Relaxed structures: Zr2TiC

Biaxial strain was applied to Zr2TiC in the (0001) plane. Positive strain is tensile. Indices refer to the conventional cell of the ordered crystal (P63/mmc). The atoms and the rest of the lattice relaxed, so that the only stress is the imposed one.

Zr2TiC (P63/mmc), -1.6% biaxial strain in the (0001) plane, relaxed in PBEsol (VASP):
{"group": "P6_3/mmc", "cell": {"a": 3.167, "c": 15.229}, "sites": [["C", "2a", 0, 0, 0], ["Ti", "2d", "1/3", "2/3", 0.75], ["Zr", "4f", "1/3", "2/3", 0.0873]]}

Zr2TiC (P63/mmc), -0.8% biaxial strain in the (0001) plane, relaxed in PBEsol (VASP):
{"group": "P6_3/mmc", "cell": {"a": 3.193, "c": 15.144}, "sites": [["C", "2a", 0, 0, 0], ["Ti", "2d", "1/3", "2/3", 0.75], ["Zr", "4f", "1/3", "2/3", 0.0873]]}

Zr2TiC (P63/mmc), +0.8% biaxial strain in the (0001) plane, relaxed in PBEsol (VASP):
{"group": "P6_3/mmc", "cell": {"a": 3.244, "c": 14.974}, "sites": [["C", "2a", 0, 0, 0], ["Ti", "2d", "1/3", "2/3", 0.75], ["Zr", "4f", "1/3", "2/3", 0.0875]]}

Zr2TiC (P63/mmc), +1.6% biaxial strain in the (0001) plane, relaxed in PBEsol (VASP):
{"group": "P6_3/mmc", "cell": {"a": 3.27, "c": 14.894}, "sites": [["C", "2a", 0, 0, 0], ["Ti", "2d", "1/3", "2/3", 0.75], ["Zr", "4f", "1/3", "2/3", 0.0875]]}

Zr2TiC (P63/mmc), +1.6% biaxial strain in the (0001) plane, other dimensions held, relaxed in PBEsol (VASP):
{"group": "P6_3/mmc", "cell": {"a": 3.27, "c": 15.057}, "sites": [["C", "2a", 0, 0, 0], ["Ti", "2d", "1/3", "2/3", 0.75], ["Zr", "4f", "1/3", "2/3", 0.0868]]}
